Relaxed structures: Co4AlSiO8

In Co4AlSiO8, one Co atom in 8 was replaced by Zn, Ga or Sn. All runs used one cell of 28 atoms, in which the atoms and the lattice relaxed.

Co4AlSiO8 (I-4m2), spin-polarized, relaxed in PBE:
{"group": "I-4m2", "cell": {"a": 5.81, "c": 8.214}, "sites": [["Al", "2a", 0, 0, 0], ["Co", "8i", 0, 0.2585, 0.6293], ["O", "8i", 0, 0.2499, 0.8751], ["O", "8i", 0, 0.2644, 0.3678], ["Si", "2c", 0, 0.5, 0.25]]}

Zn substituting for Co in Co4AlSiO8 (I-4m2), 1 in 8, spin-polarized, relaxed in PBE:
28
Lattice="0 0 5.8 -4.7616 3.393 0 -4.7173 -6.7234 0" pbc="T T T"
O -5.283 -5.106 0
O -7.648 -3.38 0
Co -4.253 -3.403 0
Zn -6.539 -1.625 0
O -2.999 -1.574 0
Si -3.576 0.005 0
O -5.247 0.077 0
Al -4.701 3.339 0
Co -6.444 -4.221 1.399
O -5.344 -2.528 1.439
O -3.026 0.819 1.365
O -2.994 -4.207 1.546
O -0.595 -0.814 1.474
Co -1.731 -2.459 1.564
O -5.197 -5.03 2.9
O -7.733 -3.239 2.9
Si -8.273 -1.651 2.9
Al -4.752 -1.72 2.9
O -2.968 -1.613 2.9
O -5.343 -0.02 2.9
Co -1.784 0.039 2.9
Co -4.257 1.67 2.9
Co -1.731 -2.459 4.236
O -2.994 -4.207 4.254
O -0.595 -0.814 4.326
Co -6.444 -4.221 4.401
O -5.344 -2.528 4.361
O -3.026 0.819 4.435

Ga substituting for Co in Co4AlSiO8 (I-4m2), 1 in 8, spin-polarized, relaxed in PBE:
28
Lattice="0 0 5.7529 -4.7811 3.4488 0 -4.6569 -6.723 0" pbc="T T T"
O -5.231 -5.087 0
Co -4.204 -3.392 0
Al -9.368 -3.294 0
O -7.574 -3.265 0
Ga -6.49 -1.63 0
O -2.998 -1.563 0
O -5.288 0.017 0
Si -3.587 0.007 0
O -3.064 0.842 1.347
Co -6.391 -4.239 1.421
O -5.358 -2.452 1.399
O -7.666 -0.82 1.491
O -0.585 -0.787 1.458
Co -1.724 -2.424 1.553
O -5.083 -4.992 2.876
O -7.684 -3.212 2.876
Si -8.2 -1.637 2.876
Al -4.756 -1.644 2.876
O -2.984 -1.589 2.876
O -5.362 0.034 2.876
Co -1.787 0.086 2.876
Co -4.288 1.72 2.876
Co -1.724 -2.424 4.2
Co -6.391 -4.239 4.332
O -7.666 -0.82 4.262
O -0.585 -0.787 4.295
O -5.358 -2.452 4.354
O -3.064 0.842 4.406

Sn substituting for Co in Co4AlSiO8 (I-4m2), 1 in 8, spin-polarized, relaxed in PBE:
28
Lattice="0 0 5.7971 -4.8289 3.4828 0 -4.7113 -6.7998 0" pbc="T T T"
Al -4.731 -6.759 0
O -5.346 -5.062 0
Co -4.176 -3.372 0
O -7.735 -3.336 0
Sn -6.575 -1.653 0
O -3.034 -1.574 0
O -5.309 0.039 0
Si -3.588 0.003 0
O -3.038 0.761 1.364
Co -6.57 -4.323 1.544
O -5.402 -2.503 1.454
O -7.778 -0.813 1.541
O -5.334 2.65 1.47
Co -1.77 -2.377 1.59
O -5.171 -5.114 2.899
O -7.749 -3.178 2.899
O -3.078 -1.673 2.899
Si -8.359 -1.643 2.899
Al -4.843 -1.586 2.899
Co -1.782 -0.125 2.899
O -5.374 0.112 2.899
Co -4.111 1.776 2.899
Co -1.77 -2.377 4.207
Co -6.57 -4.323 4.253
O -5.402 -2.503 4.343
O -7.778 -0.813 4.256
O -5.334 2.65 4.327
O -3.038 0.761 4.433
